Relaxed structures: RbCaH6N3

One point defect at a time was put into RbCaH6N3: H vacancy (site 2 of 3); H vacancy (site 3 of 3); N vacancy (4-fold site). The perfect cell has 44 atoms. Its lattice was held, and the atoms relaxed.

RbCaH6N3 (C2/c), relaxed in PBEsol:
{"group": "C2/c", "cell": {"a": 7.053, "b": 11.611, "c": 6.604, "beta": 111.14}, "sites": [["Ca", "4a", 0, 0, 0], ["H", "8f", 0.118, 0.2167, 0.3265], ["H", "8f", 0.1475, 0.4917, 0.1014], ["H", "8f", 0.1639, 0.3632, 0.192], ["N", "4e", 0, 0.161, 0.25], ["N", "8f", 0.2494, 0.075, 0.8461], ["Rb", "4e", 0, 0.2878, 0.75]]}

A neutral H vacancy (site 2 of 3) in RbCaH6N3 (C2/c), 44-atom cell, spin-polarized, relaxed in PBEsol:
43
Lattice="-7.0505 0 0.1856 1.3067 -5.8054 6.1278 1.3067 5.8054 6.1278" pbc="T T T"
N -1.998 -0.816 1.052
H -3.023 -0.642 1.116
H -5.443 -1.787 2.072
N -5.999 -0.941 2.269
H -5.269 -0.273 2.566
Ca -0.963 0.009 3.13
H -3.592 -0.063 3.626
N -3.125 0.755 4.054
H -6.055 3.706 4.178
H -2.351 -2.226 4.252
H -3.935 1.273 4.43
N -5.155 3.96 4.62
N -1.493 -1.855 4.692
Rb -5.355 -2.402 4.903
Rb -2.012 3.441 4.873
H 0.423 1.925 5.007
H -4.825 3.053 4.981
H -3.036 -4.006 5.073
H -1.091 -2.696 5.131
N -0.069 1.036 5.186
N -3.514 -4.89 5.31
H 0.712 0.414 5.448
Ca -2.088 0.002 6.216
Ca -5.619 5.759 6.285
H -4.788 0.074 6.909
H -0.07 -3.619 7.136
N -4.225 -0.734 7.224
H -3.671 2.134 7.407
N 0.822 -3.973 7.515
H -4.964 -1.387 7.529
N -2.697 1.928 7.682
Rb -2.988 -3.329 7.929
Rb 0.409 2.425 7.907
H -2.323 2.869 7.884
H -0.526 -1.654 7.95
H 1.079 -3.25 8.206
N -1.13 -0.91 8.332
H -0.433 -0.264 8.737
Ca -3.155 0.088 9.324
H 1.239 0.017 9.772
N 1.756 0.845 10.112
H 0.988 1.429 10.475
H -1.412 0.357 11.79

A neutral N vacancy (4-fold site) in RbCaH6N3 (C2/c), 44-atom cell, spin-polarized, relaxed in PBEsol:
{"group": "C2", "cell": {"a": 12.531, "b": 11.611, "c": 7.053, "beta": 100.53}, "sites": [["Ca", "4c", 0.1215, 0.3781, 0.1276], ["Ca", "4c", 0.1356, 0.8911, 0.631], ["H", "4c", 0.0205, 0.9737, 0.1817], ["H", "4c", 0.023, 0.507, 0.6881], ["H", "4c", 0.0241, 0.6851, 0.4712], ["H", "4c", 0.0318, 0.16, 0.9111], ["H", "4c", 0.0892, 0.3895, 0.7352], ["H", "4c", 0.0991, 0.8669, 0.2561], ["H", "4c", 0.1467, 0.8642, 0.0007], ["H", "4c", 0.1855, 0.3567, 0.5426], ["H", "4c", 0.1871, 0.5763, 0.3704], ["H", "4c", 0.2237, 0.2251, 0.5331], ["H", "4c", 0.2351, 0.7665, 0.0687], ["H", "4c", 0.2456, 0.1127, 0.7939], ["N", "2a", 0, 0.2164, 0], ["N", "4c", 0.0476, 0.9252, 0.3044], ["N", "4c", 0.053, 0.4538, 0.8027], ["N", "4c", 0.1994, 0.8103, 0.9456], ["N", "4c", 0.2059, 0.2968, 0.4465], ["N", "4c", 0.2364, 0.5416, 0.2818], ["Rb", "2a", 0, 0.6664, 0], ["Rb", "2b", 0, 0.176, 0.5], ["Rb", "4c", 0.235, 0.083, 0.2098]]}
